Triclinic C18H16N2S4 from first principles

C18H16N2S4 was derived from C18H16N2O4 (P-1) by replacing O by S.

Method
HSE06+D3: hybrid DFT (VASP), gave the structure
r2SCAN+D3(BJ): meta-GGA DFT (our DFT code), relaxed for itself

Computing times, on virtual CPUs of a shared AMD EPYC server
Method | k-points | One run
HSE06+D3 (VASP) | 3×2×2 | not given
r2SCAN+D3(BJ) (our DFT code) | 6×4×4 | 2.3 min on 2 CPUs
r2SCAN (our DFT code) | 6×4×4 | 70 s on 2 CPUs
DD-RSH-CAM (our DFT code) | 2×2×2 | 2 min on 1 CPU
One run is the wall time to compute the 40-atom cell from scratch, at fixed geometry with those k-points, plus any analysis of its bands, orbitals and charges, which differs between methods. One run of DD-RSH-CAM (our DFT code) leaves out the run for its permittivity. Semilocal runs correct the energies, forces and stresses of HSE06+D3 (VASP) for a coarse k-mesh, and a single run's time leaves them out.

An atom moved by 0.9 Å as the cell relaxed, so its bonds may not be those that it was built with. The cell's proportions changed by 24% as it relaxed. The formation energy's elemental references include diamond-cubic C and the S8 molecule. HSE06+D3 (VASP): In tests on layered crystals, this functional mostly had a layer's own lattice within 1%, but put the layers 2 to 3% too far apart. The HSE06+D3 k-mesh is coarse, which can put its gap about 0.05 eV off.

Structure
Triclinic, P-1 (No. 2), with a = 6.390 Å, b = 8.543 Å, c = 9.122 Å, α = 86.0°, β = 79.2°, γ = 68.4°
H 2i (0.455, 0.346, 0.458), 2i (0.137, 0.411, 0.600), 2i (0.230, 0.032, 0.482), 2i (0.032, 0.141, 0.040), 2i (0.201, 0.512, 0.196), 2i (0.682, 0.202, 0.239), 2i (0.268, 0.298, 0.035), 2i (0.052, 0.833, 0.302)
C 2i (0.541, 0.435, 0.452), 2i (0.743, 0.400, 0.337), 2i (0.107, 0.512, 0.675), 2i (0.793, 0.273, 0.234), 2i (0.983, 0.237, 0.124), 2i (0.081, 0.447, 0.214), 2i (0.390, 0.840, 0.228), 2i (0.891, 0.019, 0.547), 2i (0.172, 0.884, 0.331)
N 2i (0.121, 0.324, 0.118)
S 2i (0.414, 0.078, 0.754), 2i (0.425, 0.701, 0.095)

Properties
Property | HSE06+D3 | r2SCAN+D3(BJ)
Band gap (eV) | 1.52 | 0.82
Formation energy (eV/atom) | n/a | −0.009
Volume per atom (Å³) | 11.37 | 11.06
Harmonic-mean electron mass (m_e) | 1.037 | 1.036

In HSE06+D3 the gap is indirect; the conduction edge is mainly C p. The hybrid DD-RSH-CAM in our DFT code disagrees on the band gap, giving 2.42 eV. Local-orbital LDA in the program GPAW disagrees on the band gap, giving 0.41 eV. The machine-learned potential MACE-MPA-0+D3(BJ) has no result, as it relaxes the crystal to another structure.